Computed properties of BaAuZnIn (R3m)

BaAuZnIn was modelled from BaPtZnIn (R3m) by replacing Pt by Au.

Method
Structure relaxed by r2SCAN in our DFT code. Relaxed separately: PBEsol (our DFT code).

Computing times, on virtual CPUs of a shared AMD EPYC server
Method | k-points | One run
r2SCAN (our DFT code) | 10×10×10 | 1.9 min on 1 CPU
PBEsol (our DFT code) | 10×10×10 | 56 s on 1 CPU
MS-B86bl (VASP) | 10×10×10 | not given
r2SCAN+rVV10 (VASP) | 10×10×10 | not given
HSE06 (our DFT code) | 8×8×8 | 67 s on 6 CPUs
sX-LDA (VASP) | 8×8×8 | not given
One run is the wall time to compute the 4-atom cell from scratch, at fixed geometry with those k-points, plus any analysis of its bands, orbitals and charges, which differs between methods. sX-LDA (VASP) takes its exact exchange from every second k-point along each axis.

The plasma energy is the unscreened one, from the bands' slopes on the Fermi surface, which was sampled on a fine grid of its own, and not on the k-mesh. It is not the plasmon's energy, which is shifted by transitions between bands. Among metals that have been measured, Drude fits to optical data mostly come within 10% of such values for simple and noble metals. They are up to about 40% lower for transition metals and their compounds, and lower still for strongly correlated ones. The mean over directions is a root mean square, and can be far from the value in any one direction: here the values in the basal plane and along c differ by a factor of up to 1.7. Spin-orbit coupling can matter with Au: in tests on metals with 5d elements, it lowered the plasma energy by 5% typically and 17% at most. The resistivity is only the part that phonons cause in a perfect, ordered crystal, by the Boltzmann equation with harmonic phonons and no thermal expansion. In tests, half of 74 compounds measured 1.1 to 2 times r2SCAN's value, or 1.2 to 2.1 times PBEsol's, in part from their defects. A quarter measured more, carbides often several times as much, and a few about a third less than was computed. Spin-orbit coupling is left out, and can matter with Au: in tests with Ta, W, Re, Ir and Pt, leaving it out put the resistivity 4 to 36% low. The mean over directions is the inverse of the mean conductivity, and is near a polycrystal's value.

Structure
The crystal is trigonal (R3m). Its primitive cell in JSON:
{"lattice_angstrom": [[-4.5996, 0.0, 0.0], [2.2998, -3.9834, 0.0], [2.2998, 1.3278, 6.0773]], "species": ["Zn", "In", "Ba", "Au"], "fractional": [[0.9306, 0.4653, 0.3959], [0.3886, 0.1943, 0.5829], [0.9935, 0.9967, 0.9902], [0.5958, 0.7979, 0.3936]]}

Properties
Method | Formation energy (eV/atom) | Volume per atom (Å³) | Resistivity from phonons at 300 K (mean over directions), in μΩ cm | Drude plasma energy (mean over directions), in eV
r2SCAN | −0.496 | 27.84 | 63.0 | 4.36
PBEsol | −0.419 | 26.86 | 53.3 | 4.36

It has no band gap in r2SCAN. It has none in HSE06 or sX-LDA either.

Stability
At 0 K, r2SCAN finds no imaginary vibration in a supercell of 256 atoms.